Cubic Ti3NbN4 from first principles

The starting structure is that of TiN (Fm-3m), with 1/4 of the Ti replaced by Nb in one ordered arrangement.

PBE: plane-wave DFT (VASP), gave the structure
SevenNet-l3i5: machine-learned potential, relaxed for itself

Computing times, on virtual CPUs of a shared server
Method | k-points | One run
PBE (VASP) | 8×8×8 | not given
r2SCAN (Quantum ESPRESSO) | 8×8×8 | 4.3 min on 8 CPUs
SevenNet-l3i5 | n/a | under 1 s on 1 CPU
One run is the wall time to compute the 8-atom cell from scratch, at fixed geometry with those k-points, plus any analysis of its bands, orbitals and charges, which differs between methods.

The density of states is a broadened average over interpolated bands, and can be 20% or more from the value at the Fermi level itself.

data_Ti3NbN4
_symmetry_space_group_name_H-M 'Pm-3m'
_symmetry_Int_Tables_number 221
_cell_length_a 4.299
_cell_length_b 4.299
_cell_length_c 4.299
_cell_angle_alpha 90
_cell_angle_beta 90
_cell_angle_gamma 90
loop_
_atom_site_label
_atom_site_fract_x
_atom_site_fract_y
_atom_site_fract_z
N1 0 0 0.5
N2 0.5 0.5 0.5
Ti1 0 0.5 0.5
Nb1 0 0 0

Property | PBE | SevenNet-l3i5
Formation energy (eV/atom) | −1.552 | −1.559
Volume per atom (Å³) | 9.93 | 10.01
Bulk modulus (GPa) | 285 | 301
Density of states at E_F (states/eV per atom) | 0.45 | n/a
Shear modulus (GPa) | 189 | 122
Debye temperature from elasticity (K) | 854 | 695
Highest phonon at Γ (cm⁻¹) | 550 | 541

It has no band gap in PBE, and the states at the Fermi level are mainly Ti d. Local-orbital WC in the program SIESTA disagrees on the formation energy, giving −1.957 eV/atom.

At 0 K, PBE finds no imaginary vibration at the zone centre.